Relaxed structures: Sn2Si4C5Ge

The amount of B in Sn2Si4C5Ge was varied, by putting it in place of one Si atom (site 3 of 4) in cells of 24 and 12 atoms. In each cell the atoms and the lattice relaxed.

Sn2Si4C5Ge (Cm), relaxed in r2SCAN (VASP):
{"group": "Cm", "cell": {"a": 17.749, "b": 3.245, "c": 5.968, "beta": 109.26}, "sites": [["C", "2a", 0.0063, 0, 0.9619], ["C", "2a", 0.1731, 0.5, 0.0347], ["C", "2a", 0.3251, 0, 0.9973], ["C", "2a", 0.3408, 0.5, 0.5192], ["C", "2a", 0.4848, 0, 0.5083], ["Ge", "2a", 0.1758, 0, 0.4715], ["Si", "2a", 0.1215, 0, 0.0792], ["Si", "2a", 0.2894, 0.5, 0.1263], ["Si", "2a", 0.3094, 0, 0.6486], ["Si", "2a", 0.4534, 0.5, 0.6209], ["Sn", "2a", 0.1114, 0.5, 0.6594], ["Sn", "2a", 0.4589, 0, 0.1228]]}

Sn2Si4C5Ge (Cm), relaxed in PBEsol (GPAW):
{"group": "Cm", "cell": {"a": 17.756, "b": 3.228, "c": 5.963, "beta": 109.09}, "sites": [["C", "2a", 0.0056, 0, 0.9609], ["C", "2a", 0.1731, 0.5, 0.0352], ["C", "2a", 0.3255, 0, 0.999], ["C", "2a", 0.3404, 0.5, 0.5159], ["C", "2a", 0.4849, 0, 0.506], ["Ge", "2a", 0.1768, 0, 0.471], ["Si", "2a", 0.1204, 0, 0.0772], ["Si", "2a", 0.2898, 0.5, 0.1301], ["Si", "2a", 0.3109, 0, 0.6517], ["Si", "2a", 0.4532, 0.5, 0.6198], ["Sn", "2a", 0.1107, 0.5, 0.6607], ["Sn", "2a", 0.4587, 0, 0.1225]]}

B substituting for Si (site 3 of 4) in Sn2Si4C5Ge (Cm), 12.5% B, relaxed in r2SCAN (VASP):
24
Lattice="0.0008 6.4207 0.0034 1.9768 3.2075 -5.5924 -8.7751 -1.6063 0.0408" pbc="T T T"
C -3.691 3.211 -5.536
C 1.8 3.21 -5.372
C 1.656 6.42 -5.402
Sn -0.673 4.742 -3.736
Sn -0.698 8.09 -3.69
Si -4.089 3.213 -3.568
Si -4.142 6.413 -3.609
Si -6.769 4.814 -3.462
Si -6.728 1.602 -3.428
C -4.939 1.603 -2.865
C -4.967 4.812 -2.897
C -7.523 3.206 -2.81
C -7.523 6.421 -2.795
Ge -2.109 6.385 -2.665
Ge -2.147 3.23 -2.384
Si -4.8 1.622 -0.69
Sn -7.871 3.185 -0.652
Si -4.813 4.797 -0.68
Sn -7.84 0.027 -0.628
Si -1.96 -0.004 -0.468
B -1.958 3.218 -0.404
C -2.894 1.695 -0.236
C -2.902 4.726 -0.2
C -5.731 3.206 0.028

B substituting for Si (site 3 of 4) in Sn2Si4C5Ge (Cm), 12.5% B, relaxed in PBEsol (GPAW):
24
Lattice="0.0032 6.3951 0.0185 1.9639 3.1824 -5.5676 -8.7661 -1.6032 0.0181" pbc="T T T"
C -3.689 3.191 -5.53
C 1.637 6.393 -5.365
C 1.804 3.19 -5.346
Sn -0.621 4.684 -3.793
Si -4.103 3.197 -3.569
Si -4.155 6.372 -3.608
Sn -0.743 8.055 -3.612
Si -6.727 1.579 -3.425
Si -6.778 4.794 -3.449
C -4.932 1.584 -2.852
C -4.978 4.787 -2.873
C -7.518 3.181 -2.803
C -7.545 6.389 -2.774
Ge -2.113 6.237 -2.656
Ge -2.175 3.271 -2.338
Si -4.789 1.621 -0.736
Sn -7.862 3.173 -0.662
Si -4.807 4.772 -0.695
Sn -7.826 0.034 -0.634
Si -1.944 -0.02 -0.457
C -2.865 1.715 -0.324
B -1.948 3.238 -0.35
C -2.893 4.686 -0.162
C -5.729 3.19 0.01

B substituting for Si (site 3 of 4) in Sn2Si4C5Ge (Cm), 25% B, relaxed in r2SCAN (VASP):
12
Lattice="0 3.1707 0 -1.9527 0 5.5044 8.7089 -1.5853 -0.0275" pbc="T T T"
C 3.074 1.585 0.003
C 8.408 1.585 0.161
Sn 6.051 0 1.778
Si 2.674 1.585 1.939
Si 0.031 0 2.065
C 1.823 0 2.629
C -0.744 1.585 2.705
Ge 4.624 1.585 3.105
Si 2.003 0 4.76
Sn -1.065 1.585 4.845
B 4.875 1.585 5.075
C 3.942 0 5.188

B substituting for Si (site 3 of 4) in Sn2Si4C5Ge (Cm), 25% B, relaxed in PBEsol (GPAW):
12
Lattice="0 3.158 0 -1.9422 0 5.5005 8.6884 -1.579 -0.0182" pbc="T T T"
C 3.068 1.579 -0.005
C 8.384 1.579 0.173
Sn 6.034 0 1.776
Si 2.667 1.579 1.928
Si 0.027 0 2.069
C 1.821 0 2.635
C -0.754 1.579 2.715
Ge 4.61 1.579 3.124
Si 2.012 0 4.74
Sn -1.057 1.579 4.846
B 4.873 1.579 5.104
C 3.962 0 5.173
